Relaxed structures: C5H13Cl3N2Zn

Hydrostatic pressure was applied to C5H13Cl3N2Zn. The atoms and the lattice relaxed at each pressure.

C5H13Cl3N2Zn (P21), at 2 GPa, relaxed in HSE06+D3 (VASP):
{"group": "P2_1", "cell": {"a": 6.558, "b": 7.818, "c": 9.454, "beta": 104.49}, "sites": [["C", "2a", 0.1043, 0.1059, 0.8657], ["C", "2a", 0.1272, 0.2954, 0.8455], ["C", "2a", 0.312, 0.0428, 0.6946], ["C", "2a", 0.3416, 0.2316, 0.6699], ["C", "2a", 0.4519, 0.7702, 0.3654], ["Cl", "2a", 0.1471, 0.6179, 0.5789], ["Cl", "2a", 0.2797, 0.2215, 0.2347], ["Cl", "2a", 0.298, 0.685, 0.967], ["H", "2a", 0.0014, 0.8473, 0.2401], ["H", "2a", 0.0051, 0.5488, 0.3511], ["H", "2a", 0.0453, 0.582, 0.1077], ["H", "2a", 0.1343, 0.3633, 0.9469], ["H", "2a", 0.2114, 0.2771, 0.5822], ["H", "2a", 0.2286, 0.0601, 0.9574], ["H", "2a", 0.3107, 0.9737, 0.5944], ["H", "2a", 0.3216, 0.7145, 0.2835], ["H", "2a", 0.3325, 0.4579, 0.7793], ["H", "2a", 0.4263, 0.9079, 0.3694], ["H", "2a", 0.4416, 0.9918, 0.7801], ["H", "2a", 0.4526, 0.7163, 0.4714], ["H", "2a", 0.4526, 0.3018, 0.8881], ["N", "2a", 0.1136, 0.0091, 0.7348], ["N", "2a", 0.3251, 0.33, 0.8019], ["Zn", "2a", 0.0513, 0.7576, 0.7597]]}

C5H13Cl3N2Zn (P21), at 2 GPa, relaxed in rVV10 (our DFT code):
{"group": "P2_1", "cell": {"a": 6.53, "b": 7.83, "c": 9.492, "beta": 104.5}, "sites": [["C", "2a", 0.1012, 0.1052, 0.8675], ["C", "2a", 0.124, 0.296, 0.8478], ["C", "2a", 0.3137, 0.0418, 0.695], ["C", "2a", 0.3414, 0.2319, 0.6694], ["C", "2a", 0.4513, 0.7728, 0.3675], ["Cl", "2a", 0.1464, 0.6165, 0.5776], ["Cl", "2a", 0.2892, 0.2173, 0.2337], ["Cl", "2a", 0.2982, 0.6827, 0.9677], ["H", "2a", 0.0058, 0.8489, 0.2378], ["H", "2a", 0.0081, 0.5489, 0.3511], ["H", "2a", 0.0512, 0.5804, 0.1078], ["H", "2a", 0.1326, 0.3638, 0.9498], ["H", "2a", 0.2079, 0.277, 0.5826], ["H", "2a", 0.226, 0.0584, 0.9597], ["H", "2a", 0.3125, 0.9717, 0.5949], ["H", "2a", 0.3175, 0.7187, 0.2858], ["H", "2a", 0.3336, 0.4604, 0.7815], ["H", "2a", 0.4283, 0.9114, 0.3725], ["H", "2a", 0.4447, 0.9913, 0.7814], ["H", "2a", 0.4531, 0.7178, 0.4739], ["H", "2a", 0.4545, 0.3019, 0.8897], ["N", "2a", 0.1116, 0.0078, 0.7355], ["N", "2a", 0.3252, 0.3313, 0.8033], ["Zn", "2a", 0.0453, 0.7558, 0.7589]]}

C5H13Cl3N2Zn (P21), at 2 GPa, relaxed in r2SCAN+D3(BJ) (our DFT code):
{"group": "P2_1", "cell": {"a": 6.518, "b": 7.773, "c": 9.46, "beta": 104.54}, "sites": [["C", "2a", 0.1026, 0.1054, 0.8667], ["C", "2a", 0.1244, 0.2962, 0.8462], ["C", "2a", 0.3117, 0.0417, 0.6949], ["C", "2a", 0.3405, 0.2316, 0.6695], ["C", "2a", 0.4515, 0.7706, 0.3653], ["Cl", "2a", 0.1445, 0.6179, 0.5794], ["Cl", "2a", 0.2825, 0.2216, 0.2333], ["Cl", "2a", 0.2979, 0.6856, 0.966], ["H", "2a", 0.0047, 0.8482, 0.2398], ["H", "2a", 0.0081, 0.5492, 0.3505], ["H", "2a", 0.0476, 0.5802, 0.1069], ["H", "2a", 0.1322, 0.3645, 0.9475], ["H", "2a", 0.2088, 0.2771, 0.5824], ["H", "2a", 0.2287, 0.0594, 0.9577], ["H", "2a", 0.3108, 0.9717, 0.5951], ["H", "2a", 0.3208, 0.7144, 0.2831], ["H", "2a", 0.3321, 0.4598, 0.7798], ["H", "2a", 0.4261, 0.909, 0.3693], ["H", "2a", 0.4418, 0.9911, 0.7811], ["H", "2a", 0.4522, 0.7162, 0.4712], ["H", "2a", 0.4527, 0.3023, 0.8884], ["N", "2a", 0.1111, 0.0079, 0.7351], ["N", "2a", 0.3243, 0.3311, 0.8023], ["Zn", "2a", 0.0492, 0.7573, 0.7599]]}

C5H13Cl3N2Zn (P21), at 4 GPa, relaxed in HSE06+D3 (VASP):
{"group": "P2_1", "cell": {"a": 6.356, "b": 7.654, "c": 9.343, "beta": 104.41}, "sites": [["C", "2a", 0.1046, 0.1065, 0.8696], ["C", "2a", 0.1272, 0.2995, 0.8484], ["C", "2a", 0.3111, 0.0402, 0.6931], ["C", "2a", 0.3426, 0.2321, 0.6675], ["C", "2a", 0.4452, 0.7685, 0.3695], ["Cl", "2a", 0.1385, 0.6159, 0.578], ["Cl", "2a", 0.2974, 0.2131, 0.2331], ["Cl", "2a", 0.2986, 0.6849, 0.9682], ["H", "2a", 0.0076, 0.8524, 0.2364], ["H", "2a", 0.0145, 0.5515, 0.3496], ["H", "2a", 0.0473, 0.5825, 0.1005], ["H", "2a", 0.1388, 0.3685, 0.9515], ["H", "2a", 0.2082, 0.2785, 0.5793], ["H", "2a", 0.2355, 0.0592, 0.9601], ["H", "2a", 0.3077, 0.9692, 0.5918], ["H", "2a", 0.3119, 0.709, 0.2877], ["H", "2a", 0.3348, 0.4642, 0.7758], ["H", "2a", 0.4151, 0.9084, 0.3731], ["H", "2a", 0.4449, 0.9876, 0.779], ["H", "2a", 0.4494, 0.7133, 0.4771], ["H", "2a", 0.4611, 0.3068, 0.8867], ["N", "2a", 0.108, 0.0086, 0.736], ["N", "2a", 0.3281, 0.3341, 0.8005], ["Zn", "2a", 0.0408, 0.755, 0.761]]}

C5H13Cl3N2Zn (P21), at 4 GPa, relaxed in rVV10 (our DFT code):
{"group": "P2_1", "cell": {"a": 6.341, "b": 7.67, "c": 9.411, "beta": 104.31}, "sites": [["C", "2a", 0.1026, 0.1063, 0.8709], ["C", "2a", 0.1256, 0.3005, 0.85], ["C", "2a", 0.3125, 0.0392, 0.693], ["C", "2a", 0.3428, 0.2322, 0.6663], ["C", "2a", 0.4444, 0.7699, 0.3724], ["Cl", "2a", 0.1361, 0.614, 0.5766], ["Cl", "2a", 0.2997, 0.6843, 0.9682], ["Cl", "2a", 0.306, 0.2087, 0.2314], ["H", "2a", 0.0105, 0.8543, 0.2342], ["H", "2a", 0.0174, 0.5516, 0.3488], ["H", "2a", 0.0517, 0.5817, 0.1005], ["H", "2a", 0.1389, 0.3697, 0.9532], ["H", "2a", 0.2059, 0.2783, 0.5792], ["H", "2a", 0.234, 0.0583, 0.9613], ["H", "2a", 0.3083, 0.9667, 0.592], ["H", "2a", 0.3084, 0.7112, 0.2911], ["H", "2a", 0.3359, 0.4668, 0.7757], ["H", "2a", 0.4154, 0.9106, 0.3768], ["H", "2a", 0.4472, 0.987, 0.7792], ["H", "2a", 0.4497, 0.7137, 0.48], ["H", "2a", 0.4637, 0.308, 0.8867], ["N", "2a", 0.1062, 0.0075, 0.7366], ["N", "2a", 0.3289, 0.3357, 0.8005], ["Zn", "2a", 0.0354, 0.7532, 0.7605]]}

C5H13Cl3N2Zn (P21), at 4 GPa, relaxed in r2SCAN+D3(BJ) (our DFT code):
{"group": "P2_1", "cell": {"a": 6.325, "b": 7.611, "c": 9.362, "beta": 104.43}, "sites": [["C", "2a", 0.1027, 0.1061, 0.8701], ["C", "2a", 0.1248, 0.3005, 0.8488], ["C", "2a", 0.3102, 0.0391, 0.6934], ["C", "2a", 0.341, 0.2321, 0.667], ["C", "2a", 0.4458, 0.7685, 0.3703], ["Cl", "2a", 0.1363, 0.6159, 0.5782], ["Cl", "2a", 0.2988, 0.2119, 0.2311], ["Cl", "2a", 0.2993, 0.6869, 0.9668], ["H", "2a", 0.0103, 0.8539, 0.236], ["H", "2a", 0.0178, 0.5518, 0.3489], ["H", "2a", 0.0498, 0.5811, 0.1001], ["H", "2a", 0.137, 0.3699, 0.9516], ["H", "2a", 0.2052, 0.2785, 0.5796], ["H", "2a", 0.2352, 0.0587, 0.9598], ["H", "2a", 0.3073, 0.9667, 0.5928], ["H", "2a", 0.3118, 0.7088, 0.2885], ["H", "2a", 0.3349, 0.4661, 0.776], ["H", "2a", 0.4157, 0.9092, 0.3742], ["H", "2a", 0.4441, 0.987, 0.78], ["H", "2a", 0.4504, 0.7125, 0.4775], ["H", "2a", 0.4612, 0.3073, 0.8867], ["N", "2a", 0.1051, 0.0074, 0.7361], ["N", "2a", 0.3275, 0.3352, 0.8006], ["Zn", "2a", 0.0393, 0.7543, 0.7611]]}

C5H13Cl3N2Zn (P21), at 6 GPa, relaxed in HSE06+D3 (VASP):
{"group": "P2_1", "cell": {"a": 6.205, "b": 7.517, "c": 9.274, "beta": 104.25}, "sites": [["C", "2a", 0.1061, 0.1064, 0.8725], ["C", "2a", 0.1295, 0.3025, 0.8515], ["C", "2a", 0.3111, 0.0382, 0.6924], ["C", "2a", 0.3439, 0.2329, 0.6659], ["C", "2a", 0.44, 0.7672, 0.3734], ["Cl", "2a", 0.1301, 0.6128, 0.5766], ["Cl", "2a", 0.2987, 0.6872, 0.9686], ["Cl", "2a", 0.311, 0.2057, 0.2321], ["H", "2a", 0.0108, 0.8572, 0.2311], ["H", "2a", 0.0214, 0.5539, 0.3476], ["H", "2a", 0.0475, 0.5821, 0.0949], ["H", "2a", 0.1457, 0.3718, 0.9561], ["H", "2a", 0.2062, 0.2799, 0.5776], ["H", "2a", 0.2421, 0.0574, 0.9614], ["H", "2a", 0.3041, 0.706, 0.2915], ["H", "2a", 0.3064, 0.9654, 0.5905], ["H", "2a", 0.3374, 0.4699, 0.773], ["H", "2a", 0.4069, 0.909, 0.3781], ["H", "2a", 0.4467, 0.7094, 0.4815], ["H", "2a", 0.448, 0.9846, 0.7785], ["H", "2a", 0.4694, 0.3115, 0.885], ["N", "2a", 0.104, 0.008, 0.7371], ["N", "2a", 0.3317, 0.3379, 0.7993], ["Zn", "2a", 0.0324, 0.7527, 0.7614]]}

C5H13Cl3N2Zn (P21), at 6 GPa, relaxed in rVV10 (our DFT code):
{"group": "P2_1", "cell": {"a": 6.202, "b": 7.54, "c": 9.339, "beta": 104.25}, "sites": [["C", "2a", 0.1061, 0.1061, 0.8744], ["C", "2a", 0.1291, 0.3033, 0.8535], ["C", "2a", 0.3131, 0.0373, 0.6925], ["C", "2a", 0.3446, 0.2327, 0.6647], ["C", "2a", 0.4388, 0.7679, 0.376], ["Cl", "2a", 0.1273, 0.6111, 0.5755], ["Cl", "2a", 0.2993, 0.6871, 0.9687], ["Cl", "2a", 0.318, 0.2026, 0.2312], ["H", "2a", 0.0131, 0.8589, 0.2281], ["H", "2a", 0.0232, 0.5543, 0.3466], ["H", "2a", 0.0491, 0.5812, 0.0938], ["H", "2a", 0.1478, 0.3727, 0.9583], ["H", "2a", 0.2045, 0.2795, 0.5773], ["H", "2a", 0.243, 0.0564, 0.963], ["H", "2a", 0.3003, 0.7074, 0.2946], ["H", "2a", 0.3074, 0.9629, 0.591], ["H", "2a", 0.3378, 0.4723, 0.7721], ["H", "2a", 0.4064, 0.9104, 0.3814], ["H", "2a", 0.4474, 0.7091, 0.4841], ["H", "2a", 0.4509, 0.9843, 0.779], ["H", "2a", 0.473, 0.3138, 0.8845], ["N", "2a", 0.1035, 0.0071, 0.7379], ["N", "2a", 0.3329, 0.3395, 0.7991], ["Zn", "2a", 0.0279, 0.7515, 0.7611]]}

C5H13Cl3N2Zn (P21), at 6 GPa, relaxed in r2SCAN+D3(BJ) (our DFT code):
{"group": "P2_1", "cell": {"a": 6.187, "b": 7.487, "c": 9.292, "beta": 104.35}, "sites": [["C", "2a", 0.1055, 0.1062, 0.8735], ["C", "2a", 0.128, 0.3035, 0.8522], ["C", "2a", 0.3104, 0.0373, 0.6927], ["C", "2a", 0.3427, 0.2327, 0.6653], ["C", "2a", 0.4404, 0.7665, 0.3739], ["Cl", "2a", 0.1279, 0.6137, 0.5768], ["Cl", "2a", 0.2995, 0.6886, 0.9674], ["Cl", "2a", 0.3118, 0.205, 0.2312], ["H", "2a", 0.0131, 0.8587, 0.2301], ["H", "2a", 0.0242, 0.5547, 0.3468], ["H", "2a", 0.0478, 0.5809, 0.0935], ["H", "2a", 0.1456, 0.373, 0.9567], ["H", "2a", 0.2041, 0.28, 0.5776], ["H", "2a", 0.2435, 0.0572, 0.9612], ["H", "2a", 0.3044, 0.7048, 0.2918], ["H", "2a", 0.3057, 0.9631, 0.5915], ["H", "2a", 0.337, 0.4715, 0.7724], ["H", "2a", 0.4068, 0.9088, 0.3788], ["H", "2a", 0.4471, 0.9844, 0.7797], ["H", "2a", 0.4482, 0.7077, 0.4817], ["H", "2a", 0.4701, 0.3126, 0.8846], ["N", "2a", 0.1017, 0.0073, 0.7373], ["N", "2a", 0.3313, 0.3391, 0.7992], ["Zn", "2a", 0.0313, 0.7522, 0.7618]]}

C5H13Cl3N2Zn (P21), at 8 GPa, relaxed in HSE06+D3 (VASP):
{"group": "P2_1", "cell": {"a": 6.095, "b": 7.421, "c": 9.198, "beta": 104.19}, "sites": [["C", "2a", 0.1111, 0.1059, 0.8765], ["C", "2a", 0.1338, 0.3043, 0.8557], ["C", "2a", 0.3127, 0.0371, 0.6921], ["C", "2a", 0.3467, 0.2335, 0.6649], ["C", "2a", 0.4336, 0.7657, 0.3751], ["Cl", "2a", 0.1219, 0.6099, 0.5755], ["Cl", "2a", 0.298, 0.6884, 0.9691], ["Cl", "2a", 0.3214, 0.2015, 0.2329], ["H", "2a", 0.0119, 0.8605, 0.2243], ["H", "2a", 0.025, 0.5573, 0.3451], ["H", "2a", 0.0423, 0.5808, 0.0875], ["H", "2a", 0.1558, 0.373, 0.9621], ["H", "2a", 0.2069, 0.2811, 0.5759], ["H", "2a", 0.2526, 0.0558, 0.9632], ["H", "2a", 0.2966, 0.7033, 0.292], ["H", "2a", 0.3063, 0.9628, 0.5894], ["H", "2a", 0.3382, 0.4742, 0.7702], ["H", "2a", 0.3977, 0.9087, 0.381], ["H", "2a", 0.442, 0.7053, 0.4835], ["H", "2a", 0.4519, 0.9827, 0.7786], ["H", "2a", 0.4776, 0.3168, 0.8838], ["N", "2a", 0.1029, 0.0081, 0.7385], ["N", "2a", 0.3353, 0.341, 0.7988], ["Zn", "2a", 0.0263, 0.7518, 0.7616]]}

C5H13Cl3N2Zn (P21), at 8 GPa, relaxed in rVV10 (our DFT code):
{"group": "P2_1", "cell": {"a": 6.095, "b": 7.461, "c": 9.247, "beta": 104.11}, "sites": [["C", "2a", 0.1177, 0.1047, 0.8809], ["C", "2a", 0.1389, 0.304, 0.8612], ["C", "2a", 0.3162, 0.0368, 0.692], ["C", "2a", 0.3498, 0.2337, 0.664], ["C", "2a", 0.4284, 0.7661, 0.3758], ["Cl", "2a", 0.1168, 0.6068, 0.5738], ["Cl", "2a", 0.2976, 0.6877, 0.9698], ["Cl", "2a", 0.328, 0.1989, 0.2348], ["H", "2a", 0.0108, 0.8614, 0.2153], ["H", "2a", 0.0244, 0.5604, 0.3419], ["H", "2a", 0.035, 0.5781, 0.0813], ["H", "2a", 0.1671, 0.3711, 0.9688], ["H", "2a", 0.2092, 0.2812, 0.5751], ["H", "2a", 0.2619, 0.0533, 0.9654], ["H", "2a", 0.2908, 0.703, 0.2926], ["H", "2a", 0.3079, 0.9617, 0.5893], ["H", "2a", 0.3357, 0.4765, 0.7677], ["H", "2a", 0.3914, 0.9093, 0.3809], ["H", "2a", 0.4368, 0.706, 0.4845], ["H", "2a", 0.4563, 0.9827, 0.7784], ["H", "2a", 0.4847, 0.3227, 0.8824], ["N", "2a", 0.1049, 0.0083, 0.7404], ["N", "2a", 0.3383, 0.3433, 0.7987], ["Zn", "2a", 0.0233, 0.7519, 0.7609]]}

C5H13Cl3N2Zn (P21), at 8 GPa, relaxed in r2SCAN+D3(BJ) (our DFT code):
{"group": "P2_1", "cell": {"a": 6.086, "b": 7.394, "c": 9.197, "beta": 104.24}, "sites": [["C", "2a", 0.1126, 0.1054, 0.8783], ["C", "2a", 0.1336, 0.305, 0.8574], ["C", "2a", 0.3124, 0.0362, 0.6925], ["C", "2a", 0.3462, 0.2335, 0.6646], ["C", "2a", 0.4328, 0.7651, 0.3747], ["Cl", "2a", 0.1203, 0.6105, 0.5753], ["Cl", "2a", 0.2988, 0.6898, 0.9685], ["Cl", "2a", 0.3207, 0.2007, 0.2333], ["H", "2a", 0.0131, 0.8614, 0.222], ["H", "2a", 0.0264, 0.5586, 0.3438], ["H", "2a", 0.0394, 0.5788, 0.0843], ["H", "2a", 0.1573, 0.3735, 0.9641], ["H", "2a", 0.2063, 0.2813, 0.5756], ["H", "2a", 0.2563, 0.0552, 0.9635], ["H", "2a", 0.2964, 0.7021, 0.291], ["H", "2a", 0.3064, 0.9608, 0.5903], ["H", "2a", 0.3367, 0.476, 0.7694], ["H", "2a", 0.3962, 0.9085, 0.3803], ["H", "2a", 0.4409, 0.7043, 0.4829], ["H", "2a", 0.4512, 0.9824, 0.7798], ["H", "2a", 0.4786, 0.3191, 0.8836], ["N", "2a", 0.1017, 0.0075, 0.7391], ["N", "2a", 0.3351, 0.3425, 0.7989], ["Zn", "2a", 0.0267, 0.7514, 0.7618]]}
